Relaxed structures: AgCuAl2

A uniaxial stress strained AgCuAl2 along [100]. Positive strain is tensile. The atoms and the rest of the lattice relaxed, so that the only stress is the imposed one.

AgCuAl2 (P4mm), -3% uniaxial strain along [100], relaxed in PBEsol (VASP):
{"group": "Pmm2", "cell": {"a": 2.717, "b": 2.817, "c": 7.701}, "sites": [["Ag", "1a", 0, 0, 0.886], ["Al", "1a", 0, 0, 0.3523], ["Al", "1d", 0.5, 0.5, 0.6227], ["Cu", "1d", 0.5, 0.5, 0.139]]}

AgCuAl2 (P4mm), -1.5% uniaxial strain along [100], relaxed in PBEsol (VASP):
{"group": "Pmm2", "cell": {"a": 2.759, "b": 2.806, "c": 7.645}, "sites": [["Ag", "1a", 0, 0, 0.8863], ["Al", "1a", 0, 0, 0.3516], ["Al", "1d", 0.5, 0.5, 0.6231], ["Cu", "1d", 0.5, 0.5, 0.1389]]}

AgCuAl2 (P4mm), +1.5% uniaxial strain along [100], relaxed in PBEsol (VASP):
{"group": "Pmm2", "cell": {"a": 2.8, "b": 2.843, "c": 7.492}, "sites": [["Ag", "1a", 0, 0, 0.1129], ["Al", "1a", 0, 0, 0.6505], ["Al", "1d", 0.5, 0.5, 0.3753], ["Cu", "1d", 0.5, 0.5, 0.8614]]}

AgCuAl2 (P4mm), +3% uniaxial strain along [100], relaxed in PBEsol (VASP):
{"group": "Pmm2", "cell": {"a": 2.793, "b": 2.885, "c": 7.434}, "sites": [["Ag", "1a", 0, 0, 0.1127], ["Al", "1a", 0, 0, 0.6514], ["Al", "1d", 0.5, 0.5, 0.3744], ["Cu", "1d", 0.5, 0.5, 0.8615]]}

AgCuAl2 (P4mm), +3% uniaxial strain along [100], other dimensions held, relaxed in PBEsol (VASP):
{"group": "Pmm2", "cell": {"a": 2.801, "b": 2.885, "c": 7.576}, "sites": [["Ag", "1a", 0, 0, 0.1124], ["Al", "1a", 0, 0, 0.6513], ["Al", "1d", 0.5, 0.5, 0.375], ["Cu", "1d", 0.5, 0.5, 0.8613]]}
